Relaxed structures: Ti

A uniaxial stress strained pure Ti along [1-100]. Positive strain is tensile. The atoms and the rest of the lattice relaxed, so that the only stress is the imposed one.

Ti (R-3m), relaxed in r2SCAN (VASP):
{"group": "R-3m", "cell": {"a": 2.927, "c": 21.07}, "sites": [["Ti", "3a", 0, 0, 0], ["Ti", "6c", 0, 0, 0.2229]]}

Ti (R-3m), -1.6% uniaxial strain along [1-100], relaxed in r2SCAN (VASP):
{"group": "C2/m", "cell": {"a": 4.988, "b": 2.947, "c": 7.243, "beta": 103.53}, "sites": [["Ti", "2a", 0, 0, 0], ["Ti", "4i", 0.2293, 0, 0.6688]]}

Ti (R-3m), -1.6% uniaxial strain along [1-100], relaxed in PBEsol (VASP):
{"group": "C2/m", "cell": {"a": 4.921, "b": 2.909, "c": 7.142, "beta": 103.46}, "sites": [["Ti", "2a", 0, 0, 0], ["Ti", "4i", 0.2307, 0, 0.6687]]}

Ti (R-3m), -0.8% uniaxial strain along [1-100], relaxed in r2SCAN (VASP):
{"group": "C2/m", "cell": {"a": 5.029, "b": 2.937, "c": 7.234, "beta": 103.53}, "sites": [["Ti", "2a", 0, 0, 0], ["Ti", "4i", 0.2262, 0, 0.6688]]}

Ti (R-3m), -0.8% uniaxial strain along [1-100], relaxed in PBEsol (VASP):
{"group": "C2/m", "cell": {"a": 4.961, "b": 2.898, "c": 7.134, "beta": 103.48}, "sites": [["Ti", "2a", 0, 0, 0], ["Ti", "4i", 0.227, 0, 0.6688]]}

Ti (R-3m), +0.8% uniaxial strain along [1-100], relaxed in r2SCAN (VASP):
{"group": "C2/m", "cell": {"a": 5.11, "b": 2.917, "c": 7.212, "beta": 103.53}, "sites": [["Ti", "2a", 0, 0, 0], ["Ti", "4i", 0.2195, 0, 0.6687]]}

Ti (R-3m), +0.8% uniaxial strain along [1-100], relaxed in PBEsol (VASP):
{"group": "C2/m", "cell": {"a": 5.041, "b": 2.876, "c": 7.113, "beta": 103.6}, "sites": [["Ti", "2a", 0, 0, 0], ["Ti", "4i", 0.2185, 0, 0.6686]]}

Ti (R-3m), +1.6% uniaxial strain along [1-100], relaxed in r2SCAN (VASP):
{"group": "C2/m", "cell": {"a": 5.15, "b": 2.907, "c": 7.199, "beta": 103.55}, "sites": [["Ti", "2a", 0, 0, 0], ["Ti", "4i", 0.2161, 0, 0.6685]]}

Ti (R-3m), +1.6% uniaxial strain along [1-100], relaxed in PBEsol (VASP):
{"group": "C2/m", "cell": {"a": 5.081, "b": 2.864, "c": 7.099, "beta": 103.62}, "sites": [["Ti", "2a", 0, 0, 0], ["Ti", "4i", 0.2139, 0, 0.6683]]}

Ti (R-3m), +1.6% uniaxial strain along [1-100], other dimensions held, relaxed in r2SCAN (VASP):
{"group": "C2/m", "cell": {"a": 5.15, "b": 2.927, "c": 7.23, "beta": 103.74}, "sites": [["Ti", "2a", 0, 0, 0], ["Ti", "4i", 0.2181, 0, 0.6686]]}

Ti (R-3m), +1.6% uniaxial strain along [1-100], other dimensions held, relaxed in PBEsol (VASP):
{"group": "C2/m", "cell": {"a": 5.081, "b": 2.887, "c": 7.131, "beta": 103.74}, "sites": [["Ti", "2a", 0, 0, 0], ["Ti", "4i", 0.2171, 0, 0.6685]]}
